Relaxed structures: BaS3

Films of BaS3 with (100) faces were cut to different thicknesses. Each has the bulk's composition, and bare surfaces. The in-plane lattice was held at the bulk's, and all atoms relaxed.

BaS3 (Aea2), relaxed in r2SCAN+SOC:
{"group": "Aea2", "cell": {"a": 7.045, "b": 8.629, "c": 7.53}, "sites": [["Ba", "4a", 0, 0, 0.0038], ["S", "4a", 0, 0, 0.4758], ["S", "8b", 0.1292, 0.1626, 0.6396]]}

The (100) surface of BaS3 (Aea2), 3.4 Å film, relaxed in HSE06:
4
Lattice="5.7282 0.0874 0 -0.7519 5.6793 0 0 0 14.7704" pbc="T T F"
S 2.875 1.09 6.623
Ba 0.052 0.06 7.385
S 2.592 3.004 7.385
S 0.657 3.004 8.147

The (100) surface of BaS3 (Aea2), 3.4 Å film, relaxed in PBEsol:
4
Lattice="5.6533 0.0003 0 -0.8271 5.5925 0 0 0 14.7704" pbc="T T F"
S 2.831 1.019 6.636
Ba 0.022 0.025 7.385
S 2.544 2.948 7.385
S 0.594 2.95 8.135

The (100) surface of BaS3 (Aea2), 3.4 Å film, relaxed in r2SCAN:
4
Lattice="5.731 0.0264 0 -0.8125 5.6732 0 0 0 14.7704" pbc="T T F"
S 2.871 1.061 6.637
Ba 0.026 0.03 7.385
S 2.579 2.988 7.385
S 0.63 2.995 8.134

The (100) surface of BaS3 (Aea2), 3.4 Å film, relaxed in r2SCAN+SOC:
4
Lattice="5.7253 0.0368 0 -0.8015 5.6691 0 0 0 14.7704" pbc="T T F"
S 2.87 1.066 6.628
Ba 0.028 0.032 7.385
S 2.58 2.99 7.385
S 0.634 2.995 8.142

The (100) surface of BaS3 (Aea2), 6.8 Å film, relaxed in HSE06:
8
Lattice="5.7282 0.0874 0 -0.7519 5.6793 0 0 0 18.192" pbc="T T F"
S 2.825 1.084 6.464
S 2.664 2.954 7.317
Ba 5.669 0.158 7.509
S 0.747 3.049 8.109
S 3.987 0.253 10.083
Ba 2.429 2.954 10.683
S 0.176 0.071 10.875
S -0.415 3.88 11.728

The (100) surface of BaS3 (Aea2), 6.8 Å film, relaxed in PBEsol:
8
Lattice="5.6533 0.0003 0 -0.8271 5.5925 0 0 0 18.192" pbc="T T F"
S 2.791 1.027 6.536
S 2.6 2.896 7.398
Ba 5.593 0.034 7.525
S 0.658 2.985 8.163
S 3.899 0.189 10.029
Ba 2.353 2.831 10.667
S 0.187 0.099 10.794
S -0.449 3.823 11.656

The (100) surface of BaS3 (Aea2), 6.8 Å film, relaxed in r2SCAN:
8
Lattice="5.731 0.0264 0 -0.8125 5.6732 0 0 0 18.192" pbc="T T F"
S 2.823 1.066 6.475
S 2.645 2.932 7.348
Ba 5.661 0.068 7.495
S 0.707 3.034 8.117
S 3.978 0.211 10.075
Ba 2.389 2.891 10.697
S 0.186 0.083 10.844
S -0.448 3.89 11.717

The (100) surface of BaS3 (Aea2), 6.8 Å film, relaxed in r2SCAN+SOC:
8
Lattice="5.7253 0.0368 0 -0.8015 5.6691 0 0 0 18.192" pbc="T T F"
S 2.822 1.071 6.467
S 2.647 2.935 7.346
Ba 5.657 0.08 7.492
S 0.71 3.033 8.121
S 3.974 0.217 10.071
Ba 2.394 2.896 10.7
S 0.185 0.082 10.846
S -0.441 3.887 11.725

The (100) surface of BaS3 (Aea2), 10.3 Å film, relaxed in HSE06:
12
Lattice="5.7282 0.0874 0 -0.7519 5.6793 0 0 0 21.6136" pbc="T T F"
S 2.847 1.125 6.391
Ba 5.71 0.141 7.369
S 2.688 2.942 7.359
S 0.763 3.016 8.138
S 3.972 0.168 9.899
S 0.099 0.114 10.807
Ba 2.454 2.844 10.807
S -0.415 3.954 11.714
S 2.872 1.196 13.476
Ba -0.697 5.669 14.245
S 2.517 3.089 14.255
S 0.696 2.981 15.222

The (100) surface of BaS3 (Aea2), 10.3 Å film, relaxed in PBEsol:
12
Lattice="5.6533 0.0003 0 -0.8271 5.5925 0 0 0 21.6136" pbc="T T F"
S 2.815 1.062 6.54
Ba 5.63 0.028 7.464
S 2.619 2.897 7.477
S 0.668 2.968 8.222
S 3.88 0.116 9.916
S 0.105 0.121 10.807
Ba 2.37 2.746 10.807
S -0.453 3.855 11.697
S 2.838 1.095 13.392
S 2.483 3.015 14.137
Ba -0.796 5.574 14.15
S 0.638 2.94 15.074

The (100) surface of BaS3 (Aea2), 10.3 Å film, relaxed in r2SCAN:
12
Lattice="5.731 0.0264 0 -0.8125 5.6732 0 0 0 21.6136" pbc="T T F"
S 2.846 1.106 6.418
Ba 5.699 0.058 7.377
S 2.666 2.927 7.389
S 0.719 3.012 8.142
S 3.961 0.13 9.908
S 0.101 0.117 10.807
Ba 2.412 2.795 10.807
S -0.451 3.937 11.706
S 2.874 1.152 13.472
S 2.505 3.066 14.225
Ba -0.777 5.646 14.237
S 0.678 2.977 15.195

The (100) surface of BaS3 (Aea2), 10.3 Å film, relaxed in r2SCAN+SOC:
12
Lattice="5.7253 0.0368 0 -0.8015 5.6691 0 0 0 21.6136" pbc="T T F"
S 2.844 1.113 6.41
Ba 5.696 0.071 7.372
S 2.667 2.931 7.385
S 0.721 3.012 8.143
S 3.956 0.135 9.903
S 0.1 0.115 10.807
Ba 2.415 2.799 10.807
S -0.445 3.933 11.71
S 2.874 1.154 13.47
S 2.509 3.067 14.229
Ba -0.763 5.645 14.242
S 0.684 2.976 15.204

The (100) surface of BaS3 (Aea2), 13.7 Å film, relaxed in HSE06:
16
Lattice="5.7282 0.0874 0 -0.7519 5.6793 0 0 0 25.0352" pbc="T T F"
S 2.841 1.124 6.336
Ba 5.702 0.152 7.318
S 2.676 2.953 7.282
S 0.75 3.029 8.058
S 3.983 0.18 9.852
Ba 2.452 2.866 10.706
S 0.097 0.13 10.789
S -0.418 3.968 11.695
S 2.822 1.172 13.34
S 2.585 3.014 14.247
Ba 4.94 5.75 14.329
S 0.743 2.976 15.183
S 3.99 0.233 16.977
Ba 2.462 2.947 17.718
S 0.188 0.069 17.753
S -0.399 3.92 18.699

The (100) surface of BaS3 (Aea2), 13.7 Å film, relaxed in PBEsol:
16
Lattice="5.6533 0.0003 0 -0.8271 5.5925 0 0 0 25.0352" pbc="T T F"
S 2.815 1.057 6.545
Ba 5.629 0.036 7.477
S 2.616 2.905 7.459
S 0.664 2.977 8.203
S 3.889 0.134 9.932
S 0.108 0.139 10.84
Ba 2.369 2.772 10.774
S -0.455 3.865 11.714
S 2.785 1.069 13.321
S 2.521 2.935 14.195
Ba 4.782 5.568 14.261
S 0.649 2.931 15.103
S 3.904 0.18 16.832
S 0.202 0.108 17.577
Ba 2.389 2.832 17.558
S -0.425 3.853 18.49

The (100) surface of BaS3 (Aea2), 13.7 Å film, relaxed in r2SCAN:
16
Lattice="5.731 0.0264 0 -0.8125 5.6732 0 0 0 25.0352" pbc="T T F"
S 2.843 1.107 6.375
Ba 5.695 0.069 7.339
S 2.66 2.937 7.325
S 0.711 3.025 8.076
S 3.971 0.143 9.873
Ba 2.411 2.817 10.723
S 0.102 0.131 10.796
S -0.453 3.946 11.686
S 2.819 1.123 13.349
S 2.561 2.981 14.239
Ba 4.87 5.667 14.312
S 0.699 2.966 15.162
S 3.983 0.201 16.96
S 0.201 0.088 17.71
Ba 2.424 2.893 17.696
S -0.429 3.93 18.66

The (100) surface of BaS3 (Aea2), 13.7 Å film, relaxed in r2SCAN+SOC:
16
Lattice="5.7253 0.0368 0 -0.8015 5.6691 0 0 0 25.0352" pbc="T T F"
S 2.841 1.11 6.364
Ba 5.691 0.078 7.331
S 2.658 2.94 7.316
S 0.713 3.021 8.076
S 3.968 0.151 9.866
Ba 2.417 2.823 10.721
S 0.103 0.132 10.792
S -0.444 3.946 11.689
S 2.819 1.13 13.346
S 2.565 2.985 14.243
Ba 4.879 5.676 14.314
S 0.705 2.967 15.169
S 3.977 0.205 16.959
S 0.197 0.087 17.719
Ba 2.428 2.895 17.705
S -0.423 3.926 18.671
